Relaxed structures: HfTiAg2

In HfTiAg2, one Hf atom in 8 was replaced by Nb or Mo. All runs used one cell of 32 atoms, in which the atoms and the lattice relaxed.

HfTiAg2 (P4mm), relaxed in SOGGA (VASP):
{"group": "P4mm", "cell": {"a": 3.315, "c": 6.343}, "sites": [["Ag", "1a", 0, 0, 0.4987], ["Ag", "1b", 0.5, 0.5, 0.7392], ["Hf", "1a", 0, 0, 0.9965], ["Ti", "1b", 0.5, 0.5, 0.2685]]}

Nb substituting for Hf in HfTiAg2 (P4mm), 1 in 8, relaxed in r2SCAN (our DFT code):
{"group": "I4mm", "cell": {"a": 9.452, "c": 12.887}, "sites": [["Ag", "2a", 0, 0, 0.2498], ["Ag", "2a", 0, 0, 0.7483], ["Ag", "4b", 0, 0.5, 0.2498], ["Ag", "8c", 0.2496, 0.2496, 0.2487], ["Ag", "8d", 0, 0.2459, 0.8707], ["Ag", "8d", 0, 0.2498, 0.3695], ["Hf", "2a", 0, 0, 0.4994], ["Hf", "4b", 0, 0.5, 0.4979], ["Hf", "8c", 0.2498, 0.2498, 0.4978], ["Nb", "2a", 0, 0, 0.0057], ["Ti", "8d", 0, 0.2481, 0.1326], ["Ti", "8d", 0, 0.2509, 0.6339]]}

Nb substituting for Hf in HfTiAg2 (P4mm), 1 in 8, relaxed in PBEsol (our DFT code):
{"group": "I4mm", "cell": {"a": 9.397, "c": 12.707}, "sites": [["Ag", "2a", 0, 0, 0.2493], ["Ag", "2a", 0, 0, 0.7484], ["Ag", "4b", 0, 0.5, 0.2496], ["Ag", "8c", 0.2496, 0.2496, 0.2485], ["Ag", "8d", 0, 0.246, 0.8709], ["Ag", "8d", 0, 0.2497, 0.3694], ["Hf", "2a", 0, 0, 0.4993], ["Hf", "4b", 0, 0.5, 0.4979], ["Hf", "8c", 0.2496, 0.2496, 0.4978], ["Nb", "2a", 0, 0, 0.0049], ["Ti", "8d", 0, 0.248, 0.1327], ["Ti", "8d", 0, 0.2508, 0.6343]]}

Nb substituting for Hf in HfTiAg2 (P4mm), 1 in 8, relaxed in SOGGA (VASP):
{"group": "I4mm", "cell": {"a": 9.363, "c": 12.645}, "sites": [["Ag", "2a", 0, 0, 0.2497], ["Ag", "2a", 0, 0, 0.749], ["Ag", "4b", 0, 0.5, 0.25], ["Ag", "8c", 0.2496, 0.2496, 0.249], ["Ag", "8d", 0, 0.2462, 0.8707], ["Ag", "8d", 0, 0.2497, 0.3694], ["Hf", "2a", 0, 0, 0.4988], ["Hf", "4b", 0, 0.5, 0.4974], ["Hf", "8c", 0.2497, 0.2497, 0.4973], ["Nb", "2a", 0, 0, 0.0042], ["Ti", "8d", 0, 0.2481, 0.1329], ["Ti", "8d", 0, 0.2508, 0.6344]]}

Mo substituting for Hf in HfTiAg2 (P4mm), 1 in 8, relaxed in r2SCAN (our DFT code):
{"group": "I4mm", "cell": {"a": 9.443, "c": 12.862}, "sites": [["Ag", "2a", 0, 0, 0.252], ["Ag", "2a", 0, 0, 0.7467], ["Ag", "4b", 0, 0.5, 0.25], ["Ag", "8c", 0.2496, 0.2496, 0.2483], ["Ag", "8d", 0, 0.2406, 0.8727], ["Ag", "8d", 0, 0.2501, 0.3685], ["Hf", "2a", 0, 0, 0.4997], ["Hf", "4b", 0, 0.5, 0.4977], ["Hf", "8c", 0.2483, 0.2483, 0.4964], ["Mo", "2a", 0, 0, 0.018], ["Ti", "8d", 0, 0.2444, 0.1302], ["Ti", "8d", 0, 0.2514, 0.6339]]}

Mo substituting for Hf in HfTiAg2 (P4mm), 1 in 8, relaxed in PBEsol (our DFT code):
{"group": "I4mm", "cell": {"a": 9.39, "c": 12.671}, "sites": [["Ag", "2a", 0, 0, 0.2511], ["Ag", "2a", 0, 0, 0.747], ["Ag", "4b", 0, 0.5, 0.25], ["Ag", "8c", 0.2496, 0.2496, 0.2482], ["Ag", "8d", 0, 0.241, 0.8728], ["Ag", "8d", 0, 0.2498, 0.3685], ["Hf", "2a", 0, 0, 0.4995], ["Hf", "4b", 0, 0.5, 0.4976], ["Hf", "8c", 0.2482, 0.2482, 0.4964], ["Mo", "2a", 0, 0, 0.0165], ["Ti", "8d", 0, 0.2447, 0.1303], ["Ti", "8d", 0, 0.2512, 0.6344]]}

Mo substituting for Hf in HfTiAg2 (P4mm), 1 in 8, relaxed in SOGGA (VASP):
{"group": "I4mm", "cell": {"a": 9.355, "c": 12.614}, "sites": [["Ag", "2a", 0, 0, 0.2511], ["Ag", "2a", 0, 0, 0.7477], ["Ag", "4b", 0, 0.5, 0.2504], ["Ag", "8c", 0.2496, 0.2496, 0.2486], ["Ag", "8d", 0, 0.2415, 0.8725], ["Ag", "8d", 0, 0.2496, 0.3685], ["Hf", "2a", 0, 0, 0.4991], ["Hf", "4b", 0, 0.5, 0.4971], ["Hf", "8c", 0.2485, 0.2485, 0.4961], ["Mo", "2a", 0, 0, 0.0147], ["Ti", "8d", 0, 0.2451, 0.1307], ["Ti", "8d", 0, 0.2512, 0.6345]]}
